Relaxed structures: CaCo2SiP

One point defect at a time was put into CaCo2SiP: Si vacancy; Co-on-Si antisite. The perfect cell has 25 atoms. Its lattice was held, and the atoms relaxed.

CaCo2SiP (I4mm), relaxed in PBEsol:
{"group": "I4mm", "cell": {"a": 3.79, "c": 9.681}, "sites": [["Ca", "2a", 0, 0, 0.0003], ["Co", "4b", 0, 0.5, 0.2441], ["P", "2a", 0, 0, 0.6266], ["Si", "2a", 0, 0, 0.3693]]}

A neutral Si vacancy in CaCo2SiP (I4mm), 25-atom cell, relaxed in r2SCAN:
{"group": "I4", "cell": {"a": 8.502, "c": 9.793}, "sites": [["Ca", "2a", 0, 0, 0.601], ["Ca", "8c", 0.0962, 0.2886, 0.0974], ["Co", "4b", 0, 0.5, 0.344], ["Co", "8c", 0.0995, 0.7979, 0.3488], ["Co", "8c", 0.1038, 0.7945, 0.8365], ["P", "2a", 0, 0, 0.2409], ["P", "8c", 0.0985, 0.2992, 0.7303], ["Si", "8c", 0.1014, 0.3023, 0.4677]]}

A neutral Si vacancy in CaCo2SiP (I4mm), 25-atom cell, relaxed in PBEsol:
{"group": "I4", "cell": {"a": 8.474, "c": 9.681}, "sites": [["Ca", "2a", 0, 0, 0.5998], ["Ca", "8c", 0.0965, 0.2887, 0.0977], ["Co", "4b", 0, 0.5, 0.3433], ["Co", "8c", 0.0998, 0.7974, 0.3483], ["Co", "8c", 0.1023, 0.7973, 0.8374], ["P", "2a", 0, 0, 0.2404], ["P", "8c", 0.0985, 0.2994, 0.7287], ["Si", "8c", 0.1016, 0.3027, 0.4694]]}

A neutral Co-on-Si antisite in CaCo2SiP (I4mm), 25-atom cell, relaxed in r2SCAN:
{"group": "I4", "cell": {"a": 8.502, "c": 9.793}, "sites": [["Ca", "2a", 0, 0, 0.6013], ["Ca", "8c", 0.0996, 0.2992, 0.0978], ["Co", "2a", 0, 0, 0.9978], ["Co", "4b", 0, 0.5, 0.3441], ["Co", "8c", 0.098, 0.8009, 0.3429], ["Co", "8c", 0.099, 0.8018, 0.8441], ["P", "2a", 0, 0, 0.2162], ["P", "8c", 0.0999, 0.2984, 0.731], ["Si", "8c", 0.1014, 0.2994, 0.4638]]}

A neutral Co-on-Si antisite in CaCo2SiP (I4mm), 25-atom cell, relaxed in PBEsol:
{"group": "I4", "cell": {"a": 8.474, "c": 9.681}, "sites": [["Ca", "2a", 0, 0, 0.6005], ["Ca", "8c", 0.0995, 0.2984, 0.0976], ["Co", "2a", 0, 0, 0.9973], ["Co", "4b", 0, 0.5, 0.3435], ["Co", "8c", 0.0982, 0.8007, 0.3432], ["Co", "8c", 0.0986, 0.8025, 0.8436], ["P", "2a", 0, 0, 0.2177], ["P", "8c", 0.1001, 0.2989, 0.7292], ["Si", "8c", 0.1015, 0.3, 0.4662]]}
